Relaxed structures: Fe3Pd

In Fe3Pd, every Pd atom was replaced by Ni or Pt. Each began in the structure of Fe3Pd, and the atoms and the lattice relaxed within its symmetry.

Fe3Ni (Pm-3m), held on the lattice of Fe3Pd, spin-polarized, relaxed in PBE (VASP):
{"group": "Pm-3m", "cell": {"a": 3.727}, "sites": [["Fe", "3c", 0, 0.5, 0.5], ["Ni", "1a", 0, 0, 0]]}
